Relaxed structures: KLaZr2O6

In KLaZr2O6, every Zr atom was replaced by Ti, Sn or Hf. Each began in the structure of KLaZr2O6, and the atoms and the lattice relaxed within its symmetry.

KLaSn2O6 (I-42m), unstable to distortion according to a learned potential, relaxed in r2SCAN (VASP):
{"group": "I-42m", "cell": {"a": 5.672, "c": 8.26}, "sites": [["K", "2b", 0, 0, 0.5], ["La", "2a", 0, 0, 0], ["O", "4c", 0, 0.5, 0], ["O", "8i", 0.1948, 0.1948, 0.2304], ["Sn", "4d", 0, 0.5, 0.25]]}

KLaSn2O6 (I-42m), unstable to distortion according to a learned potential, relaxed in PBEsol (GPAW):
{"group": "I-42m", "cell": {"a": 5.649, "c": 8.251}, "sites": [["K", "2b", 0, 0, 0.5], ["La", "2a", 0, 0, 0], ["O", "4c", 0, 0.5, 0], ["O", "8i", 0.1924, 0.1924, 0.2298], ["Sn", "4d", 0, 0.5, 0.25]]}

KLaTi2O6 (I-42m), held on the lattice of KLaZr2O6, relaxed in r2SCAN (VASP):
{"group": "I-42m", "cell": {"a": 5.746, "c": 8.416}, "sites": [["K", "2b", 0, 0, 0.5], ["La", "2a", 0, 0, 0], ["O", "4c", 0, 0.5, 0], ["O", "8i", 0.216, 0.216, 0.2337], ["Ti", "4d", 0, 0.5, 0.25]]}

KLaTi2O6 (I-42m), held on the lattice of KLaZr2O6, relaxed in PBEsol (GPAW):
{"group": "I-42m", "cell": {"a": 5.702, "c": 8.371}, "sites": [["K", "2b", 0, 0, 0.5], ["La", "2a", 0, 0, 0], ["O", "4c", 0, 0.5, 0], ["O", "8i", 0.2133, 0.2133, 0.2323], ["Ti", "4d", 0, 0.5, 0.25]]}
